Hf3NiAl3Si2 (P-62m)

Hf3NiAl3Si2 was derived from Zr3NiAl3Si2 (P-62m) by replacing Zr by Hf.

r2SCAN: meta-GGA DFT (our DFT code), gave the structure
HSE06: hybrid DFT (our DFT code), relaxed for itself
PBEsol: plane-wave DFT (our DFT code), relaxed for itself

Computing times, on virtual CPUs of a shared Intel Xeon server
Method | k-points | One run
r2SCAN (our DFT code) | 5×5×8 | 96 s on 1 CPU
PBEsol (our DFT code) | 5×5×8 | 61 s on 1 CPU
TM (VASP) | 5×5×8 | not given
SCAN (GPAW) | 5×5×8 | not given
HSE06 (our DFT code) | 5×5×8 | 2 min on 4 CPUs
HSE12+SOC (our DFT code) | 5×5×8 | 5.3 min on 16 CPUs
PBEsol+DMFT (w2dynamics) | 10×8×8 | not given
One run is the wall time to compute the 9-atom cell from scratch, at fixed geometry with those k-points, plus any analysis of its bands, orbitals and charges, which differs between methods. DMFT's k-points and times are for primitive cells, which can have fewer atoms, and one run covers its bands and all the iterations of its loop.

The properties listed below are for a state with no moment on Ni. The resistivity is only the part that phonons cause in a perfect, ordered crystal, by the Boltzmann equation with harmonic phonons and no thermal expansion. In tests, half of 74 compounds measured 1.1 to 2 times r2SCAN's value, or 1.2 to 2.1 times PBEsol's, in part from their defects. A quarter measured more, carbides often several times as much, and a few about a third less than was computed. Spin-orbit coupling is left out, and can matter with Hf: in tests with Ta, W, Re, Ir and Pt, leaving it out put the resistivity 4 to 36% low. The mean over directions is the inverse of the mean conductivity, and is near a polycrystal's value. HSE06 tends to make a metal's bands too wide and its moments too large, so a GGA is often nearer to measurement.

Formation energy (eV/atom): r2SCAN gives −0.669, HSE06 gives −0.677, PBEsol gives −0.673
Volume per atom (Å³): r2SCAN gives 15.95, HSE06 gives 16.02, PBEsol gives 15.77
Resistivity from phonons at 300 K (mean over directions), in μΩ cm: r2SCAN gives 75.1, PBEsol gives 79.2
Bulk modulus (GPa): PBEsol gives 145

It has no band gap in r2SCAN. It has none in HSE06 or HSE12+SOC either. Dynamical mean-field theory (PBEsol+DMFT in w2dynamics; U = 8.5 eV and J = 0.93 eV on Ni d) describes the paramagnet at 600 K. Such results depend on U and J. The paramagnet is a Fermi liquid. It has a mass enhancement of 1.0 and no large unscreened d moment.

At 0 K, r2SCAN finds no imaginary vibration in a supercell of 144 atoms.

The crystal is hexagonal (P-62m). Its primitive cell in POSCAR format:
Hf3NiAl3Si2
1.0
6.6287 0 0
-3.3144 5.7406 0
0 0 3.7716
Al Si Ni Hf
3 2 1 3
Direct
0.7601 0 0.5
0.2399 0.2399 0.5
0 0.7601 0.5
0.3333 0.6667 0.5
0.6667 0.3333 0.5
0 0 0
0.3975 0 0
0.6025 0.6025 0
0 0.3975 0